Relaxed structures: Cu2SiSe3

In Cu2SiSe3, every Cu atom was replaced by Li or Au. Each began in the structure of Cu2SiSe3, and the atoms and the lattice relaxed within its symmetry.

Cu2SiSe3 (Cc), relaxed in PBEsol (VASP):
{"group": "Cc", "cell": {"a": 6.641, "b": 11.645, "c": 6.663, "beta": 108.72}, "sites": [["Cu", "4a", 0.0005, 0.0858, 0.0003], ["Cu", "4a", 0.4901, 0.2441, 0.9969], ["Se", "4a", 0.1127, 0.2557, 0.8717], ["Se", "4a", 0.113, 0.0855, 0.3765], ["Se", "4a", 0.1152, 0.4204, 0.3578], ["Si", "4a", 0.474, 0.0854, 0.4762]]}

Cu2SiSe3 (Cc), relaxed in LDA (SIESTA):
{"group": "Cc", "cell": {"a": 6.631, "b": 11.663, "c": 6.665, "beta": 108.63}, "sites": [["Cu", "4a", 0.0017, 0.0855, 0.0019], ["Cu", "4a", 0.4899, 0.2422, 0.9959], ["Se", "4a", 0.1118, 0.0863, 0.3776], ["Se", "4a", 0.1123, 0.2547, 0.8705], ["Se", "4a", 0.1161, 0.4216, 0.3574], ["Si", "4a", 0.4736, 0.0866, 0.476]]}

Li2SiSe3 (Cc), relaxed in PBEsol (VASP):
{"group": "Cc", "cell": {"a": 6.733, "b": 12.543, "c": 6.538, "beta": 102.31}, "sites": [["Li", "4a", 0.0137, 0.2547, 0.5104], ["Li", "4a", 0.4924, 0.4046, 0.4917], ["Se", "4a", 0.3702, 0.4189, 0.0982], ["Se", "4a", 0.39, 0.2284, 0.6268], ["Se", "4a", 0.3959, 0.0688, 0.1652], ["Si", "4a", 0.0323, 0.4184, 0.0283]]}

Li2SiSe3 (Cc), relaxed in LDA (SIESTA):
{"group": "Cc", "cell": {"a": 6.678, "b": 12.351, "c": 6.526, "beta": 103.29}, "sites": [["Li", "4a", 0.0131, 0.2549, 0.5107], ["Li", "4a", 0.4955, 0.4056, 0.4925], ["Se", "4a", 0.3736, 0.4187, 0.1009], ["Se", "4a", 0.389, 0.2317, 0.6286], ["Se", "4a", 0.3925, 0.0706, 0.1604], ["Si", "4a", 0.0309, 0.4171, 0.0275]]}

Au2SiSe3 (Cc), relaxed in r2SCAN (VASP):
{"group": "Cc", "cell": {"a": 6.977, "b": 12.932, "c": 6.681, "beta": 94.87}, "sites": [["Au", "4a", 0.1012, 0.2932, 0.627], ["Au", "4a", 0.3937, 0.3402, 0.359], ["Se", "4a", 0.3516, 0.4371, 0.0445], ["Se", "4a", 0.3763, 0.0604, 0.1992], ["Se", "4a", 0.4405, 0.2294, 0.6628], ["Si", "4a", 0.0313, 0.4259, 0.028]]}

Au2SiSe3 (Cc), relaxed in LDA (SIESTA):
{"group": "Cc", "cell": {"a": 6.462, "b": 12.693, "c": 6.467, "beta": 91.75}, "sites": [["Au", "4a", 0.0918, 0.1379, 0.1172], ["Au", "4a", 0.4362, 0.223, 0.9004], ["Se", "4a", 0.053, 0.267, 0.8176], ["Se", "4a", 0.1149, 0.0639, 0.4816], ["Se", "4a", 0.1439, 0.44, 0.2918], ["Si", "4a", 0.4656, 0.0752, 0.4707]]}
